Relaxed structures: TaNbC2

Films of TaNbC2 with (010) faces were cut to different thicknesses. Each has the bulk's composition, and bare surfaces. Indices refer to the conventional cell of the ordered crystal (C2/m). On the cubic axes of the simpler crystal in which Nb and Ta aren't told apart, (010) is of the type {110}. The in-plane lattice was held at the bulk's, and all atoms relaxed.

The (010) surface of TaNbC2 (R-3m), 4.7 Å film, relaxed in PBEsol:
12
Lattice="5.4477 -0.0042 0 -1.8087 5.1348 0 0 0 16.1406" pbc="T T F"
C 0.942 1.291 6.492
C 2.717 3.865 6.492
Ta 2.734 0.011 6.669
Nb -0.894 2.58 6.661
Nb 0.01 0.013 8.07
C 3.643 1.299 8.07
Ta 1.83 2.578 8.07
C 0.016 3.857 8.07
Ta 2.734 0.011 9.471
Nb -0.894 2.58 9.48
C 0.942 1.291 9.649
C 2.717 3.865 9.649

The (010) surface of TaNbC2 (R-3m), 6.3 Å film, relaxed in PBEsol:
16
Lattice="5.4477 -0.0042 0 -1.8087 5.1348 0 0 0 17.7109" pbc="T T F"
C 0.939 1.284 6.502
C 2.72 3.872 6.502
Ta 2.734 0.011 6.683
Nb -0.894 2.58 6.672
Nb 0.01 0.013 8.012
C 3.631 1.281 8.039
Ta 1.83 2.578 7.992
C 0.028 3.875 8.039
Ta 2.734 0.011 9.719
C 0.932 1.307 9.672
Nb -0.894 2.58 9.699
C 2.727 3.849 9.672
Nb 0.01 0.013 11.039
Ta 1.83 2.578 11.028
C 3.624 1.304 11.209
C 0.035 3.852 11.209

The (010) surface of TaNbC2 (R-3m), 7.9 Å film, relaxed in PBEsol:
20
Lattice="5.4477 -0.0042 0 -1.8087 5.1348 0 0 0 19.2812" pbc="T T F"
C 0.945 1.288 6.494
C 2.714 3.868 6.494
Ta 2.734 0.011 6.693
Nb -0.894 2.58 6.691
Nb 0.01 0.013 7.978
Ta 1.83 2.578 7.989
C 3.63 1.286 8.054
C 0.029 3.87 8.054
Ta 2.734 0.011 9.641
C 0.931 1.305 9.641
Nb -0.894 2.58 9.641
C 2.728 3.851 9.641
C 3.63 1.286 11.227
C 0.029 3.87 11.227
Nb 0.01 0.013 11.303
Ta 1.83 2.578 11.292
Ta 2.734 0.011 12.588
Nb -0.894 2.58 12.591
C 0.945 1.288 12.787
C 2.714 3.868 12.787

The (010) surface of TaNbC2 (R-3m), 9.4 Å film, relaxed in PBEsol:
24
Lattice="5.4477 -0.0042 0 -1.8087 5.1348 0 0 0 20.8515" pbc="T T F"
C 0.945 1.287 6.488
C 2.715 3.869 6.488
Ta 2.734 0.011 6.681
Nb -0.894 2.58 6.673
Nb 0.01 0.013 7.985
C 3.629 1.285 8.049
Ta 1.83 2.578 7.984
C 0.03 3.871 8.049
Ta 2.734 0.011 9.632
C 0.931 1.303 9.646
Nb -0.894 2.58 9.604
C 2.728 3.853 9.646
Nb 0.01 0.013 11.247
C 3.632 1.285 11.205
Ta 1.83 2.578 11.22
C 0.027 3.871 11.205
C 0.934 1.304 12.802
C 2.725 3.852 12.802
Ta 2.734 0.011 12.868
Nb -0.894 2.58 12.866
Nb 0.01 0.013 14.178
Ta 1.83 2.578 14.17
C 3.619 1.302 14.363
C 0.04 3.854 14.363
